MgCdZn2O4 (R3m)

The starting structure is that of ZnO (F-43m), with 1/4 of the Zn replaced by Cd and 1/4 of the Zn replaced by Mg in one ordered arrangement.

PBE: plane-wave DFT (VASP), gave the structure
SevenNet-0: machine-learned potential, relaxed for itself

Computing times, on virtual CPUs of a shared server
Method | k-points | One run
PBE (VASP) | 9×9×9 | 4.6 min on 1 CPU
SevenNet-0 | n/a | under 1 s on 1 CPU
One run is the wall time to compute the 8-atom cell from scratch, at fixed geometry with those k-points, plus any analysis of its bands, orbitals and charges, which differs between methods.

The crystal is trigonal (R3m). Its primitive cell in POSCAR format:
MgCdZn2O4
1.0
-1.6696 2.8919 0
-1.6696 -2.8919 0
1.6696 -0.964 11.1039
O Mg Zn Cd
4 1 2 1
Direct
0.6209 0.3104 0.9313
0.1288 0.5644 0.6932
0.6372 0.8186 0.4559
0.1086 0.0543 0.163
0.9906 0.9953 0.9859
0.5015 0.2507 0.7522
0.0091 0.5045 0.5136
0.5033 0.7516 0.2549

Mg has 4 O at 1.97 to 2.02 Å; Zn has 4 O at 1.99 to 2.04 Å; Cd has 4 O at 2.18 to 2.23 Å.

Property | Method and value
Band gap (eV) | PBE gives 0.53
Formation energy (eV/atom) | PBE gives −1.596, SevenNet-0 gives −1.623
Volume per atom (Å³) | PBE gives 13.40, SevenNet-0 gives 13.45
Bulk modulus (GPa) | SevenNet-0 gives 113
Harmonic-mean electron mass (m_e) | PBE gives 0.155
Harmonic-mean hole mass (m_e) | PBE gives 0.58
Highest TO phonon at Γ (cm⁻¹) | PBE gives 592, SevenNet-0 gives 564

In PBE the gap is direct; the valence edge is mainly O p.

At 0 K, PBE finds no imaginary vibration at the zone centre.